Relaxed structures from a DFT study of Hf on Ti's site in SrTiO3 (Pm-3m)

They can include metastable forms and reference structures, such as a clean host or a free molecule. Learned potentials proposed many of the starting structures, and made any amorphous part.

A periodic cell (HfO36Sr12Ti11), relaxed in r2SCAN:
60
Lattice="3.9067 7.8133 3.9067 3.9067 3.9067 -7.8133 -3.9067 7.8133 -3.9067" pbc="T T T"
O 0.009 9.898 -9.693
O 2.06 9.816 -7.822
Sr -0.018 11.684 -7.802
O 1.823 13.576 -7.756
O 3.856 5.652 -5.997
O 0.016 9.613 -5.989
O 3.908 13.525 -5.969
Ti 1.952 5.846 -5.874
O 2.11 7.804 -5.93
Ti -1.945 9.755 -5.892
Ti 1.96 9.761 -5.866
O 2.099 15.617 -5.929
O 0.004 6.006 -5.78
O 5.664 7.865 -5.777
O 3.905 9.943 -5.782
O 1.805 11.709 -5.786
Ti 1.963 13.667 -5.848
O 5.722 15.607 -5.799
O -1.809 9.844 -3.981
O 2.05 5.927 -3.914
Sr 0.043 7.792 -3.943
Sr 3.878 7.827 -3.89
O 1.872 9.687 -3.912
O 5.954 9.849 -3.913
Sr 0.031 11.736 -3.941
Sr 3.909 11.718 -3.911
O 5.745 13.6 -3.922
O 2.049 13.727 -3.903
Sr 3.91 15.612 -3.919
O 0.013 5.672 -2.05
O 2.111 3.903 -2.046
Ti -1.928 5.839 -1.96
Ti 1.968 5.844 -1.96
O -1.746 7.743 -2.043
O 3.919 9.604 -2.046
Hf -1.952 9.759 -1.966
Ti 1.978 9.762 -1.951
Ti 5.875 9.769 -1.972
O 2.132 11.717 -2.032
O 0.003 13.524 -2.04
Ti 1.962 13.656 -1.957
O 0.01 2.087 -1.864
O 1.808 7.806 -1.9
O 5.689 11.707 -1.888
O 1.816 15.618 -1.902
O 3.903 5.999 -1.842
O 0.063 9.956 -1.833
Sr -0.016 3.92 -0.024
O 1.858 5.791 -0.004
Sr 0.036 7.775 0.013
Sr 3.918 7.813 -0.006
O 5.777 9.694 -0.019
O 2.072 9.826 -0.001
Sr 0.036 11.746 0.03
Sr 3.919 11.699 -0.014
O 1.873 13.584 -0.008
Ti 1.947 5.862 1.939
O 2.108 7.814 1.876
Ti 1.961 9.753 1.949
Sr 3.891 7.779 3.865

A periodic cell (HfO36Sr12Ti11, charge +2), relaxed in r2SCAN:
60
Lattice="3.9067 7.8133 3.9067 3.9067 3.9067 -7.8133 -3.9067 7.8133 -3.9067" pbc="T T T"
Ti 1.925 9.663 -9.769
O 1.26 11.915 -9.755
O 1.972 9.841 -7.854
O 2.071 5.871 -7.787
O -1.93 9.802 -7.822
O 2.054 13.717 -7.754
Sr 3.958 15.653 -7.737
Sr -0.052 11.665 -7.632
Ti 1.835 5.805 -5.871
O 0.027 5.945 -5.853
O 2.175 7.774 -5.875
O 5.629 7.879 -5.875
O 0.036 9.704 -5.88
Ti -1.971 9.758 -5.874
Ti 1.986 9.763 -5.864
Ti 5.825 9.793 -5.87
O 3.914 9.905 -5.875
O 3.888 17.437 -5.866
O 4.091 5.209 -5.829
O 1.941 11.726 -5.841
O 0.007 13.636 -5.837
Ti 1.968 13.694 -5.846
O 3.956 13.714 -5.778
O 1.911 15.614 -5.814
Sr 0.091 7.82 -3.984
O -1.892 9.797 -3.962
Sr 0.066 11.775 -3.998
O 2.024 5.875 -3.942
O -1.978 5.964 -3.886
O 1.99 9.773 -3.91
O 5.87 9.767 -3.922
Sr 3.88 11.715 -3.91
O 1.971 13.646 -3.875
Sr 3.867 15.627 -3.895
Sr 3.906 7.874 -3.824
O 0.014 1.954 -1.969
O -1.864 3.944 -1.97
O 1.893 3.938 -1.973
Ti 1.961 5.91 -1.959
O -0.054 6.087 -1.988
O 2.048 7.819 -1.953
O 0.095 9.636 -1.967
Ti 5.883 9.771 -1.951
Hf -1.809 9.899 -1.958
O 5.741 11.7 -1.975
O -0.014 13.602 -1.969
Ti 1.89 13.676 -1.957
O 1.914 15.621 -1.994
O 3.918 9.738 -1.941
Ti 2.035 9.781 -1.942
O 1.994 11.732 -1.904
Sr 0.002 3.976 -0.08
O 1.932 5.88 -0.012
Sr 3.926 7.821 -0.03
O 1.956 9.784 0.026
Sr 3.931 11.692 -0.004
Sr 0.066 7.822 0.062
O 1.983 7.831 1.942
Ti 1.973 9.73 1.961
Sr 3.85 7.764 3.759

A periodic cell (HfO78Sr26Ti25), relaxed in r2SCAN:
130
Lattice="11.72 3.9067 0 0 11.72 -3.9067 3.9067 0 11.72" pbc="T T T"
O 3.913 9.589 -1.998
Ti 1.954 9.743 -1.955
Ti 5.851 9.769 -1.953
Ti 9.761 9.775 -1.962
O 2.144 11.653 -2.02
O 9.905 11.719 -1.985
O 7.823 13.512 -2.021
Ti 9.764 13.68 -1.959
O 1.811 7.802 -1.912
O 7.813 9.897 -1.917
O 5.715 11.716 -1.926
O 11.72 13.817 -1.903
O 2.051 2.022 -0.071
Sr 3.936 3.935 -0.035
Sr 7.81 3.905 -0.013
O 1.899 5.818 -0.003
O 9.672 5.824 -0.003
O 5.914 5.889 -0.003
Sr 3.912 7.812 0.002
Sr 7.809 7.817 -0.001
Sr 11.694 7.841 -0.029
O 5.813 9.732 -0.003
O 2.004 9.811 0.002
O 9.811 9.803 0.001
Sr 3.932 11.691 0.026
Sr 7.817 11.716 -0.002
Sr 11.71 11.725 -0.004
O 9.708 13.645 0.001
O 6.036 3.914 1.916
O 3.903 5.719 1.9
O 11.651 5.673 1.863
O 2.092 7.826 1.908
O 9.91 7.818 1.922
O 7.811 9.636 1.914
O 5.982 11.72 1.909
O 11.719 13.552 1.894
Hf 1.953 1.954 1.951
Ti 5.885 1.958 1.95
O 3.974 2.14 2.044
O 9.588 3.901 1.989
O 1.76 3.974 2.018
Ti 1.946 5.886 1.954
Ti 5.86 5.856 1.954
Ti 9.742 5.855 1.954
O 7.801 6.023 2.017
O 5.719 7.816 1.981
Ti 1.952 9.77 1.953
Ti 5.865 9.757 1.959
Ti 9.774 9.765 1.952
O 3.905 9.901 2.001
O 11.71 9.946 1.995
O 9.62 11.726 1.986
Ti 9.758 13.664 1.959
O 5.954 1.987 3.907
Sr 3.93 3.939 3.94
Sr 7.814 3.909 3.917
Sr 11.686 3.879 3.941
O 5.795 5.819 3.903
O 1.996 5.928 3.914
O 9.824 5.893 3.91
Sr 3.908 7.817 3.907
Sr 7.812 7.818 3.915
Sr 11.691 7.838 3.947
O 9.727 9.736 3.906
O 5.907 9.806 3.9
Sr 3.902 11.715 3.906
Sr 7.809 11.713 3.897
Sr 11.713 11.728 3.916
O 13.615 13.617 3.913
O 9.847 13.704 3.904
O 1.852 1.885 3.975
O 3.906 1.841 5.796
Ti 5.861 1.946 5.848
O 9.877 3.908 5.834
O 7.809 5.752 5.8
O 5.967 7.812 5.801
O 13.777 7.818 5.826
O 3.908 9.664 5.809
O 11.717 9.665 5.823
O 9.866 11.72 5.833
O 7.815 2.082 5.935
O 5.745 3.908 5.89
O 13.549 3.903 5.936
Ti 5.868 5.866 5.862
Ti 9.772 5.857 5.864
Ti 13.671 5.857 5.89
O 3.903 5.966 5.907
O 9.663 7.814 5.886
Ti 5.855 9.766 5.861
Ti 9.766 9.765 5.859
Ti 13.679 9.767 5.858
O 7.814 9.87 5.896
O 5.754 11.717 5.889
O 13.564 11.723 5.918
Ti 9.755 13.678 5.854
Ti 13.662 13.669 5.854
O 11.721 13.783 5.918
O 11.709 5.974 5.955
O 5.787 1.906 7.796
Sr 3.912 3.912 7.811
Sr 7.815 3.913 7.805
Sr 11.713 3.903 7.819
O 9.682 5.83 7.814
O 5.915 5.915 7.805
O 13.743 5.91 7.828
Sr 3.903 7.81 7.81
Sr 7.816 7.806 7.804
Sr 11.724 7.82 7.822
O 5.813 9.701 7.804
O 13.624 9.727 7.817
O 9.803 9.797 7.812
Sr 7.84 11.696 7.771
Sr 11.719 11.715 7.802
O 9.706 13.642 7.808
O 13.736 13.719 7.814
Sr 15.604 15.595 7.775
O 7.821 1.84 9.668
Ti 5.859 1.957 9.735
O 5.98 3.911 9.69
O 13.785 3.906 9.729
O 3.905 5.727 9.718
O 11.715 5.732 9.691
O 9.909 7.808 9.732
O 3.905 2.066 9.828
O 9.652 3.906 9.79
Ti 5.859 5.859 9.767
Ti 9.773 5.872 9.76
Ti 13.671 5.865 9.774
O 7.811 5.984 9.826
O 13.549 7.813 9.81

A periodic cell (HfO36Sr12Ti11), relaxed in r2SCAN:
60
Lattice="3.9067 7.8133 3.9067 3.9067 3.9067 -7.8133 -3.9067 7.8133 -3.9067" pbc="T T T"
Hf 1.95 13.675 -9.767
Sr 3.882 7.824 -7.832
O 1.964 9.747 -7.813
Sr -0.02 11.701 -7.787
Sr 3.931 11.699 -7.787
O 1.946 13.671 -7.75
O -0.01 5.874 -5.854
Ti 1.93 5.856 -5.866
O 3.841 5.855 -5.866
O 1.943 7.817 -5.854
O 5.86 7.884 -5.857
Ti -1.959 9.762 -5.88
O 0.003 9.771 -5.884
Ti 1.948 9.765 -5.856
O 3.903 9.788 -5.865
Ti 5.851 9.789 -5.866
O 3.907 13.667 -5.855
Ti 5.857 13.675 -5.861
O 5.855 15.616 -5.856
O 3.904 17.568 -5.859
O 1.947 11.716 -5.844
O -0.004 13.668 -5.837
Ti 1.955 13.675 -5.838
O 1.957 15.628 -5.843
O -1.945 9.77 -3.97
O 1.954 1.964 -3.916
O 1.937 5.868 -3.904
Sr 0.018 7.792 -3.937
Sr 3.885 7.831 -3.878
O 1.967 9.754 -3.909
O 5.867 9.788 -3.906
Sr 0.022 11.739 -3.936
Sr 3.902 11.719 -3.898
Sr 7.788 11.708 -3.925
O 1.954 13.663 -3.896
O 5.841 13.671 -3.912
Sr 3.902 15.622 -3.902
O 1.96 3.911 -1.974
O 0.004 5.831 -1.951
Ti 1.957 5.859 -1.955
O -1.941 7.748 -1.956
O 1.956 7.81 -1.963
O 3.919 9.75 -1.96
Ti 5.865 9.764 -1.962
O 1.971 11.721 -1.964
O 0.001 13.694 -1.954
O 1.951 15.623 -1.971
Ti -1.95 5.84 -1.95
O 0.066 9.772 -1.949
Ti 1.979 9.768 -1.946
O 5.838 11.717 -1.942
Ti 1.946 13.669 -1.946
O 1.942 5.878 -0.001
Sr 3.906 7.817 -0.015
O 1.965 9.763 0.003
Sr 0.028 11.735 0.026
Sr 3.897 11.712 -0.011
O 1.946 13.655 -0.002
O 3.905 9.769 1.946
O 1.959 7.828 1.955

A periodic cell (HfO78Sr26Ti25), relaxed in r2SCAN:
130
Lattice="11.72 3.9067 0 0 11.72 -3.9067 3.9067 0 11.72" pbc="T T T"
O 1.954 7.796 -1.961
Ti 1.956 9.735 -1.954
O 3.915 9.743 -1.954
Ti 5.864 9.766 -1.955
O 7.815 9.759 -1.956
Ti 9.763 9.769 -1.957
O 11.718 9.76 -1.952
O 1.959 11.65 -1.957
O 5.877 11.712 -1.957
O 9.764 11.718 -1.951
O 7.831 13.664 -1.957
Ti 9.774 13.673 -1.954
O 11.718 13.655 -1.955
O 1.962 1.955 -0.07
Sr 3.933 3.935 -0.031
Sr 7.813 3.908 -0.002
O 1.95 5.877 -0.003
O 5.854 5.861 -0.002
O 9.744 5.863 0
Sr 3.91 7.815 0
Sr 7.808 7.817 0
Sr 11.691 7.841 -0.026
O 1.955 9.753 0.005
O 5.862 9.766 0
O 9.768 9.769 0
Sr 3.936 11.69 0.029
Sr 7.821 11.718 0
Sr 11.716 11.723 0.001
O 9.773 13.677 0.003
Ti 5.892 1.951 1.95
O 5.878 3.912 1.95
O 5.861 11.719 1.947
Hf 1.952 1.953 1.953
O 3.976 1.954 1.956
O 9.748 3.903 1.956
O 1.952 3.977 1.957
Ti 1.949 5.893 1.956
O 3.909 5.884 1.955
Ti 5.853 5.863 1.953
O 7.797 5.871 1.956
Ti 9.737 5.863 1.956
O 11.65 5.86 1.951
O 1.952 7.834 1.962
O 5.866 7.818 1.951
O 9.75 7.823 1.956
Ti 1.952 9.776 1.957
O 3.91 9.773 1.954
Ti 5.866 9.765 1.957
O 7.814 9.777 1.956
Ti 9.765 9.77 1.955
O 11.713 9.792 1.954
O 9.758 11.724 1.957
Ti 9.764 13.673 1.959
O 11.718 13.682 1.953
O 5.882 1.951 3.906
Sr 3.935 3.937 3.935
Sr 7.811 3.907 3.908
Sr 11.692 3.882 3.936
O 5.853 5.862 3.907
O 9.746 5.861 3.915
Sr 3.908 7.822 3.909
Sr 7.807 7.817 3.909
Sr 11.692 7.84 3.935
O 5.863 9.761 3.904
O 9.77 9.766 3.909
O 13.672 9.788 3.916
Sr 3.908 11.716 3.905
Sr 7.816 11.717 3.902
Sr 11.719 11.727 3.909
O 9.777 13.674 3.905
O 13.675 13.67 3.911
O 1.947 1.954 3.976
Ti 5.861 1.953 5.849
O 5.861 11.714 5.838
O 3.909 1.956 5.873
O 7.816 1.957 5.866
O 5.859 3.91 5.851
O 9.764 3.908 5.86
O 13.671 3.907 5.883
O 3.908 5.862 5.86
Ti 5.863 5.866 5.861
O 7.811 5.864 5.867
Ti 9.764 5.862 5.863
O 11.711 5.864 5.883
Ti 13.671 5.863 5.892
O 5.861 7.814 5.85
O 9.767 7.816 5.859
O 13.672 7.821 5.882
O 3.907 9.768 5.86
Ti 5.861 9.766 5.859
O 7.816 9.769 5.862
Ti 9.767 9.767 5.86
O 11.718 9.764 5.858
Ti 13.675 9.769 5.862
O 9.766 11.719 5.861
O 13.673 11.722 5.87
Ti 9.766 13.675 5.857
O 11.722 13.673 5.852
Ti 13.671 13.671 5.857
O 5.867 1.952 7.793
Sr 3.908 3.913 7.811
Sr 7.815 3.91 7.808
Sr 11.717 3.908 7.82
O 5.859 5.868 7.809
O 9.755 5.863 7.816
O 13.668 5.862 7.833
Sr 3.905 7.807 7.811
Sr 7.815 7.809 7.813
Sr 11.718 7.816 7.82
O 5.86 9.747 7.805
O 9.766 9.769 7.811
O 13.671 9.775 7.816
Sr 7.84 11.691 7.783
Sr 11.728 11.719 7.81
O 9.786 13.673 7.805
O 13.681 13.676 7.812
Sr 15.6 15.601 7.787
Ti 5.862 1.951 9.734
O 7.822 1.952 9.744
O 5.861 3.91 9.743
O 3.905 1.952 9.751
O 9.768 3.908 9.768
O 13.675 3.905 9.774
Ti 5.861 5.854 9.765
O 7.815 5.856 9.77
Ti 9.769 5.863 9.764
O 11.718 5.858 9.763
Ti 13.674 5.861 9.776
O 9.777 7.811 9.765
O 13.676 7.816 9.773

A periodic cell (HfO36Sr12Ti11, charge +2), relaxed in HSE06:
60
Lattice="3.9067 7.8133 3.9067 3.9067 3.9067 -7.8133 -3.9067 7.8133 -3.9067" pbc="T T T"
Ti 1.933 9.641 -9.768
O 1.245 11.932 -9.746
O 1.966 9.828 -7.857
O 2.067 5.867 -7.785
O -1.931 9.798 -7.823
O 2.069 13.733 -7.736
Sr 3.964 15.661 -7.727
Sr -0.062 11.659 -7.635
Ti 1.81 5.808 -5.875
O 0.028 5.935 -5.86
O 2.156 7.777 -5.871
O 5.638 7.908 -5.883
O 0.041 9.711 -5.88
Ti -1.982 9.754 -5.876
Ti 1.977 9.769 -5.863
Ti 5.809 9.808 -5.867
O 3.912 9.903 -5.886
O 3.886 17.444 -5.87
O 4.112 5.182 -5.823
O 1.942 11.727 -5.848
O 0.007 13.643 -5.845
Ti 1.966 13.701 -5.844
O 3.96 13.709 -5.775
O 1.917 15.613 -5.81
Sr 0.098 7.811 -3.988
O -1.891 9.797 -3.98
Sr 0.072 11.779 -4.019
Sr 0.031 3.877 -3.904
O -1.981 5.948 -3.884
O 2.008 5.87 -3.945
O 2.004 9.774 -3.915
O 5.862 9.766 -3.924
Sr 3.873 11.712 -3.917
O 1.962 13.644 -3.868
Sr 3.86 15.633 -3.893
Sr 3.891 7.878 -3.825
O 0.015 1.958 -1.966
O -1.873 3.946 -1.966
O 1.902 3.94 -1.968
Ti 1.966 5.909 -1.958
O -0.058 6.07 -1.982
O 2.046 7.813 -1.964
O 0.126 9.643 -1.97
Ti 5.895 9.776 -1.95
Hf -1.792 9.912 -1.961
O 5.739 11.697 -1.974
O -0.015 13.613 -1.965
Ti 1.865 13.674 -1.958
O 1.92 15.62 -1.989
O 3.925 9.732 -1.94
Ti 2.055 9.782 -1.942
O 1.999 11.73 -1.906
Sr -0.008 3.983 -0.079
O 1.938 5.892 -0.014
Sr 3.927 7.82 -0.032
O 1.964 9.777 0.029
Sr 0.071 7.809 0.066
O 1.986 7.84 1.949
Ti 1.964 9.72 1.961
Sr 3.848 7.758 3.774

A periodic cell (HfO36Sr12Ti11), relaxed in HSE06:
60
Lattice="3.9067 7.8133 3.9067 3.9067 3.9067 -7.8133 -3.9067 7.8133 -3.9067" pbc="T T T"
O 0.008 9.876 -9.712
O 2.044 9.806 -7.824
Sr -0.021 11.678 -7.793
O 1.839 13.582 -7.742
O 3.834 5.675 -5.982
O 0.018 9.638 -5.974
Ti 1.937 5.846 -5.877
O 2.086 7.805 -5.92
Ti -1.947 9.751 -5.892
Ti 1.958 9.763 -5.865
O 3.909 13.546 -5.947
O 2.078 15.618 -5.916
O -0.005 5.986 -5.797
O 5.685 7.885 -5.787
O 3.905 9.919 -5.801
O 1.828 11.707 -5.789
Ti 1.966 13.67 -5.846
O 5.743 15.605 -5.809
Sr 0.045 7.779 -3.95
O -1.83 9.844 -3.993
O 2.028 5.92 -3.915
Sr 3.877 7.832 -3.877
O 1.893 9.691 -3.915
O 5.937 9.842 -3.909
Sr 0.04 11.741 -3.943
Sr 3.909 11.717 -3.912
O 5.764 13.608 -3.923
O 2.029 13.716 -3.901
Sr 3.911 15.613 -3.916
O 2.09 3.905 -2.041
O 0.013 5.691 -2.029
Ti -1.928 5.834 -1.96
Ti 1.968 5.845 -1.965
O -1.769 7.726 -2.041
O 3.923 9.625 -2.032
Hf -1.945 9.758 -1.961
Ti 1.985 9.762 -1.951
Ti 5.874 9.766 -1.97
O 2.115 11.719 -2.024
O 0.002 13.547 -2.024
Ti 1.958 13.655 -1.955
O 0.008 2.063 -1.882
O 3.9 5.971 -1.854
O 1.833 7.805 -1.91
O 0.086 9.935 -1.85
O 5.712 11.706 -1.898
O 1.84 15.618 -1.913
Sr -0.025 3.926 -0.037
O 1.874 5.804 -0.005
Sr 0.04 7.778 0.02
Sr 3.92 7.811 -0.008
O 5.797 9.708 -0.02
O 2.062 9.815 -0.001
Sr 0.037 11.744 0.034
Sr 3.92 11.704 -0.01
O 1.888 13.582 -0.012
Ti 1.948 5.868 1.94
O 2.082 7.819 1.887
Ti 1.962 9.758 1.946
Sr 3.889 7.769 3.854

A periodic cell (HfO36Sr12Ti11, charge +1, net moment 1 μB), relaxed in HSE06:
60
Lattice="3.9067 7.8133 3.9067 3.9067 3.9067 -7.8133 -3.9067 7.8133 -3.9067" pbc="T T T"
O -0.011 9.923 -9.755
Hf 1.923 13.661 -9.766
O 1.976 9.78 -7.808
Sr -0.022 11.676 -7.756
O 1.895 13.635 -7.731
O 3.786 5.528 -5.886
Ti 1.923 5.979 -5.866
O 2.126 7.812 -5.884
O 0.022 9.634 -5.887
Ti -1.962 9.755 -5.894
Ti 1.948 9.805 -5.854
Ti 5.822 9.774 -5.862
O 3.901 13.552 -5.885
Ti 5.85 13.672 -5.853
O 2.075 15.624 -5.876
O 0.021 5.939 -5.827
O 5.617 7.877 -5.836
O 3.894 9.954 -5.839
O 1.811 11.716 -5.807
Ti 1.95 13.638 -5.83
O 5.735 15.624 -5.84
O -1.942 9.796 -3.987
Sr -0.027 3.9 -3.868
O 1.972 5.927 -3.899
Sr 0.012 7.8 -3.922
O 1.959 9.729 -3.909
O 5.894 9.791 -3.909
Sr -0.003 11.747 -3.93
Sr 3.893 11.731 -3.927
O 1.991 13.692 -3.895
O 5.821 13.673 -3.912
Sr 3.902 15.621 -3.902
O 1.959 17.546 -3.921
Sr 3.868 7.859 -3.847
O 0.003 2.063 -1.957
O 2.086 3.91 -2.003
O 0.014 5.708 -1.973
Ti -1.932 5.853 -1.95
Ti 1.966 5.86 -1.964
O -1.744 7.731 -1.986
O 3.966 9.749 -1.97
Ti 5.892 9.653 -1.963
O 2.083 11.73 -1.987
O -0.005 13.552 -1.981
O 3.907 5.977 -1.891
O 1.883 7.84 -1.922
Ti 1.952 9.792 -1.944
O 0.061 9.944 -1.927
O 5.745 11.717 -1.927
Ti 1.923 13.656 -1.95
O 1.858 15.61 -1.944
Sr -0.015 3.949 -0.071
O 1.917 5.85 0.001
Sr 0.049 7.79 0.014
Sr 3.885 7.809 0.02
O 1.985 9.806 -0.002
Sr 0.046 11.731 0.019
O 1.927 13.626 -0.005
O 2.07 7.829 1.933
Sr 3.893 7.771 3.823

A periodic cell (HfO36Sr12Ti11, charge +2), relaxed in DD-RSH-CAM:
60
Lattice="3.9067 7.8133 3.9067 3.9067 3.9067 -7.8133 -3.9067 7.8133 -3.9067" pbc="T T T"
Ti 1.93 9.628 -9.767
O 1.25 11.948 -9.747
O 1.966 9.82 -7.859
O 2.055 5.858 -7.782
O -1.934 9.793 -7.821
O 2.071 13.74 -7.732
Sr 3.962 15.662 -7.722
Sr -0.063 11.658 -7.646
Ti 1.797 5.806 -5.875
O 0.021 5.927 -5.858
O 2.135 7.774 -5.87
O 5.659 7.922 -5.883
O 0.043 9.718 -5.882
Ti -1.979 9.753 -5.872
Ti 1.978 9.771 -5.866
Ti 5.814 9.812 -5.866
O 3.912 9.893 -5.89
O 1.942 11.726 -5.852
O 0.007 13.646 -5.853
O 3.886 17.451 -5.868
O 4.125 5.186 -5.825
Ti 1.97 13.703 -5.847
O 3.959 13.704 -5.779
O 1.923 15.615 -5.81
Sr 0.103 7.809 -3.991
O -1.884 9.806 -3.982
Sr 0.077 11.784 -4.028
O -1.988 5.931 -3.881
O 1.997 5.87 -3.947
O 2.008 9.773 -3.919
O 5.861 9.773 -3.922
Sr 3.871 11.71 -3.917
O 1.956 13.648 -3.869
Sr 3.851 15.634 -3.89
Sr 3.889 7.885 -3.822
O 0.015 1.959 -1.957
O -1.883 3.939 -1.962
O 1.909 3.94 -1.971
Ti 1.969 5.907 -1.96
O -0.061 6.05 -1.98
O 2.042 7.812 -1.972
O 0.135 9.65 -1.968
Hf -1.784 9.922 -1.96
O 5.745 11.698 -1.965
O -0.013 13.627 -1.963
Ti 1.865 13.672 -1.957
O 1.926 15.619 -1.979
O 3.925 9.733 -1.943
Ti 2.051 9.781 -1.94
Ti 5.888 9.774 -1.949
O 1.995 11.728 -1.912
Sr -0.008 3.987 -0.079
O 1.938 5.898 -0.017
Sr 3.93 7.821 -0.033
O 1.971 9.773 0.03
Sr 3.939 11.681 0.004
Sr 0.077 7.804 0.067
O 1.982 7.841 1.95
Ti 1.967 9.718 1.963
Sr 3.848 7.758 3.784

A periodic cell (HfO36Sr12Ti11), relaxed in DD-RSH-CAM:
60
Lattice="3.9067 7.8133 3.9067 3.9067 3.9067 -7.8133 -3.9067 7.8133 -3.9067" pbc="T T T"
O 0.007 9.851 -9.726
O 2.03 9.792 -7.824
Sr -0.026 11.675 -7.789
O 1.86 13.595 -7.735
O 3.825 5.703 -5.962
O 0.018 9.663 -5.96
Ti 1.936 5.844 -5.877
O 2.059 7.806 -5.91
Ti -1.948 9.751 -5.891
Ti 1.959 9.763 -5.866
O 3.91 13.569 -5.929
O 2.056 15.618 -5.904
O -0.008 5.965 -5.809
O 5.715 7.893 -5.799
O 3.905 9.895 -5.816
O 1.85 11.706 -5.798
Ti 1.967 13.671 -5.846
O 5.766 15.604 -5.819
Sr 0.048 7.774 -3.954
O -1.85 9.831 -4
O 2.009 5.91 -3.914
Sr 3.874 7.835 -3.874
O 1.911 9.7 -3.917
O 5.924 9.832 -3.908
Sr 0.044 11.744 -3.946
Sr 3.908 11.716 -3.913
O 5.781 13.618 -3.923
O 2.013 13.704 -3.9
Sr 3.911 15.615 -3.915
O 2.068 3.906 -2.032
O 0.012 5.714 -2.013
Ti -1.93 5.835 -1.962
Ti 1.967 5.846 -1.965
O -1.797 7.719 -2.028
O 3.925 9.646 -2.021
Hf -1.945 9.759 -1.961
Ti 1.986 9.764 -1.951
Ti 5.873 9.765 -1.968
O 2.092 11.719 -2.014
O 0.002 13.573 -2.01
Ti 1.958 13.657 -1.956
O 0.007 2.041 -1.899
O 3.9 5.946 -1.869
O 1.86 7.805 -1.921
O 0.094 9.907 -1.869
O 5.735 11.705 -1.91
O 1.864 15.619 -1.926
Sr -0.029 3.928 -0.042
O 1.889 5.818 -0.006
Sr 0.046 7.775 0.026
Sr 3.919 7.809 -0.009
O 5.812 9.72 -0.02
O 2.048 9.804 -0.002
Sr 0.042 11.745 0.037
Sr 3.92 11.706 -0.011
O 1.901 13.591 -0.013
Ti 1.949 5.869 1.941
O 2.06 7.821 1.899
Ti 1.962 9.759 1.945
Sr 3.886 7.768 3.852

A periodic cell (HfO36Sr12Ti11, charge +1, net moment 1 μB), relaxed in DD-RSH-CAM:
60
Lattice="3.9067 7.8133 3.9067 3.9067 3.9067 -7.8133 -3.9067 7.8133 -3.9067" pbc="T T T"
O -0.019 9.912 -9.757
Hf 1.925 13.664 -9.765
O 1.972 9.778 -7.809
Sr -0.019 11.676 -7.749
O 1.901 13.635 -7.727
O 3.783 5.556 -5.883
Ti 1.929 5.997 -5.866
O 2.105 7.82 -5.882
O 0.022 9.655 -5.887
Ti -1.962 9.753 -5.894
Ti 1.949 9.808 -5.855
Ti 5.826 9.774 -5.86
O 3.903 13.562 -5.88
Ti 5.85 13.673 -5.85
O 2.064 15.616 -5.873
O 0.025 5.926 -5.83
O 5.647 7.884 -5.841
O 3.896 9.939 -5.845
O 1.828 11.715 -5.808
Ti 1.951 13.635 -5.833
O 5.748 15.624 -5.846
O -1.942 9.792 -3.992
Sr -0.039 3.899 -3.852
O 1.969 5.927 -3.899
Sr 0.012 7.798 -3.918
O 1.966 9.736 -3.909
O 5.888 9.789 -3.906
Sr 0.001 11.75 -3.928
Sr 3.884 11.73 -3.938
O 1.988 13.684 -3.895
O 5.823 13.68 -3.91
Sr 3.902 15.622 -3.901
O 1.96 17.546 -3.924
Sr 3.865 7.861 -3.847
O 0.002 2.049 -1.957
O 2.066 3.912 -2.006
O 0.011 5.724 -1.968
Ti 1.964 5.864 -1.965
O -1.771 7.727 -1.988
Ti 5.884 9.631 -1.961
O 3.964 9.746 -1.97
O 2.072 11.729 -1.978
O -0.001 13.571 -1.977
Ti 1.93 13.656 -1.952
Ti -1.938 5.855 -1.95
O 3.906 5.958 -1.895
O 1.893 7.836 -1.925
Ti 1.958 9.788 -1.945
O 0.069 9.92 -1.932
O 5.75 11.719 -1.927
O 1.874 15.61 -1.946
Sr -0.013 3.955 -0.076
Sr -0.007 15.583 -0.091
O 1.922 5.856 0.001
Sr 0.052 7.789 0.011
Sr 3.881 7.805 0.024
O 1.984 9.801 0
Sr 0.052 11.731 0.013
O 1.93 13.629 -0.005
O 2.057 7.83 1.942
